Relaxed structures: Pb3Sn3S4Se2

In Pb3Sn3S4Se2, every Pb atom was replaced by Zn, Ge or Cd. Each began in the structure of Pb3Sn3S4Se2, and the atoms and the lattice relaxed within its symmetry.

Pb3Sn3S4Se2 (C2/m), relaxed in PBEsol (VASP):
{"group": "C2/m", "cell": {"a": 18.171, "b": 4.162, "c": 8.333, "beta": 103.38}, "sites": [["Pb", "2c", 0, 0, 0.5], ["Pb", "4i", 0.1664, 0.5, 0.8404], ["S", "4i", 0.0004, 0.5, 0.7564], ["S", "4i", 0.1632, 0, 0.0894], ["Se", "4i", 0.1699, 0, 0.581], ["Sn", "2a", 0, 0, 0], ["Sn", "4i", 0.1627, 0.5, 0.3228]]}

Pb3Sn3S4Se2 (C2/m), relaxed in r2SCAN (VASP):
{"group": "C2/m", "cell": {"a": 18.404, "b": 4.215, "c": 8.446, "beta": 103.35}, "sites": [["Pb", "2c", 0, 0, 0.5], ["Pb", "4i", 0.1658, 0.5, 0.839], ["S", "4i", 0.0008, 0.5, 0.7563], ["S", "4i", 0.1629, 0, 0.0919], ["Se", "4i", 0.1698, 0, 0.5839], ["Sn", "2a", 0, 0, 0], ["Sn", "4i", 0.1635, 0.5, 0.3217]]}

Cd3Sn3S4Se2 (C2/m), relaxed in r2SCAN (VASP):
{"group": "C2/m", "cell": {"a": 17.626, "b": 4.06, "c": 8.066, "beta": 102.38}, "sites": [["Cd", "2c", 0, 0, 0.5], ["Cd", "4i", 0.1675, 0.5, 0.8428], ["S", "4i", 0.0002, 0.5, 0.2561], ["S", "4i", 0.1692, 0, 0.0698], ["Se", "4i", 0.1594, 0, 0.5933], ["Sn", "2a", 0, 0, 0], ["Sn", "4i", 0.1609, 0.5, 0.3252]]}

Cd3Sn3S4Se2 (C2/m), held on the lattice of Pb3Sn3S4Se2, relaxed in PBEsol (VASP):
{"group": "C2/m", "cell": {"a": 18.161, "b": 4.161, "c": 8.33, "beta": 103.39}, "sites": [["Cd", "2c", 0, 0, 0.5], ["Cd", "4i", 0.1764, 0.5, 0.8509], ["S", "4i", 0.0081, 0.5, 0.2522], ["S", "4i", 0.1686, 0, 0.0615], ["Se", "4i", 0.1511, 0, 0.5952], ["Sn", "2a", 0, 0, 0], ["Sn", "4i", 0.1556, 0.5, 0.3321]]}
